Relaxed structures: IrO2

Films of IrO2 with (100) faces were cut to different thicknesses. Each has the bulk's composition, and bare surfaces. The in-plane lattice was held at the bulk's, and all atoms relaxed.

The (100) surface of IrO2 (P42/mnm), 4.5 Å film, relaxed in PBEsol (VASP):
6
Lattice="4.4846 0 0 0 3.165 0 0 0 16.9568" pbc="T T F"
O 3.657 1.582 6.45
Ir 4.345 0 7.365
O 0.968 1.582 8.008
O 3.21 0 8.948
Ir 2.103 1.582 9.592
O 1.414 0 10.506

The (100) surface of IrO2 (P42/mnm), 6.7 Å film, relaxed in PBEsol (VASP):
9
Lattice="4.4846 0 0 0 3.165 0 0 0 19.1992" pbc="T T F"
O 3.983 1.582 6.343
Ir 0.002 0 7.364
O 0.8 1.582 8.291
O 2.93 0 8.557
Ir 2.242 1.582 9.6
O 1.555 0 10.643
O 3.684 1.582 10.908
Ir 4.483 0 11.835
O 0.502 1.582 12.856

The (100) surface of IrO2 (P42/mnm), 9.0 Å film, relaxed in PBEsol (VASP):
12
Lattice="4.4846 0 0 0 3.165 0 0 0 21.4416" pbc="T T F"
O 3.925 1.582 6.373
Ir 4.451 0 7.384
O 0.781 1.582 8.287
O 2.866 0 8.556
Ir 2.203 1.582 9.605
O 1.469 0 10.588
O 3.712 1.582 10.853
Ir 4.446 0 11.837
O 0.624 1.582 12.886
O 3.023 0 13.154
Ir 2.209 1.582 14.058
O 1.682 0 15.068

The (100) surface of IrO2 (P42/mnm), 11.2 Å film, relaxed in PBEsol (VASP):
15
Lattice="4.4846 0 0 0 3.165 0 0 0 23.684" pbc="T T F"
O 3.848 1.582 6.385
Ir 4.477 0 7.323
O 0.961 1.582 8.113
O 3.195 0 8.825
Ir 2.238 1.582 9.583
O 1.336 0 10.41
O 3.589 1.582 11.022
Ir 0 0 11.842
O 0.896 1.582 12.662
O 3.149 0 13.274
Ir 2.247 1.582 14.101
O 1.29 0 14.859
O 3.523 1.582 15.571
Ir 0.008 0 16.361
O 0.637 1.582 17.299
